Tetragonal V2PdAuNi8 from first principles

This crystal was derived from VPdNi4 (F-43m) by replacing 50% of the Pd by Au in an ordered pattern.

Method
The geometry is from PBEsol (Quantum ESPRESSO, 45 Ry cutoff) under symmetry constraints. Values from the machine-learned potential MACE-MPA-0 follow a separate relaxation.

Computing times, on virtual CPUs of a shared Intel Xeon server
Method | k-points | One run
PBEsol (Quantum ESPRESSO) | 7×7×5 | 3.7 min on 8 CPUs
r2SCAN (VASP) | 7×7×5 | not given
MVS (VASP) | 7×7×5 | not given
RPA@r2SCAN (VASP) | n/a | not given
MACE-MPA-0 | n/a | under 1 s on 1 CPU
One run is the wall time to compute the 12-atom cell from scratch, at fixed geometry with those k-points, plus any analysis of its bands, orbitals and charges, which differs between methods. The RPA's time for a cell covers about twenty starts of its program, on the primitive cell and several k-meshes, which count as one run.

The properties listed below are for a state with no moment on Ni. The density of states is a broadened average over interpolated bands, and can be 20% or more from the value at the Fermi level itself.

Structure
The crystal is tetragonal (P-4m2). Its primitive cell in fractional coordinates:
a, b, c = 4.619, 4.619, 6.536 Å; α, β, γ = 90°, 90°, 90°
V 0 0 0.0089
V 0.5 0.5 0.4911
Ni 0.2515 0 0.6242
Ni 0.7497 0.5 0.1263
Ni 0 0.2497 0.3737
Ni 0.5 0.7515 0.8758
Ni 0 0.7503 0.3737
Ni 0.5 0.2485 0.8758
Ni 0.7485 0 0.6242
Ni 0.2503 0.5 0.1263
Au 0 0.5 0.75
Pd 0.5 0 0.25

Properties
Method | Formation energy (eV/atom) | Volume per atom (Å³) | Bulk modulus (GPa) | Density of states within 0.4 eV of E_F (states/eV per atom)
PBEsol | −0.106 | 11.62 | n/a | 1.04
MACE-MPA-0 | −0.074 | 12.34 | 212 | n/a

It has no band gap in PBEsol, and the states at the Fermi level are mainly Ni d.

Stability
At 0 K, MACE-MPA-0 finds no imaginary vibration in a supercell of 48 atoms. The RPA's numerical error is about 5 meV per atom in a crystal with a clear gap and 15 in one without, or at times three times that, so it doesn't resolve smaller differences. Its formation energies count from magnetic elements whose own energies can be 0.1 to 0.2 eV per atom off. In RPA@r2SCAN (VASP), at the PBEsol geometry and so with some strain energy, this crystal's formation energy from the elements is −0.061 eV/atom.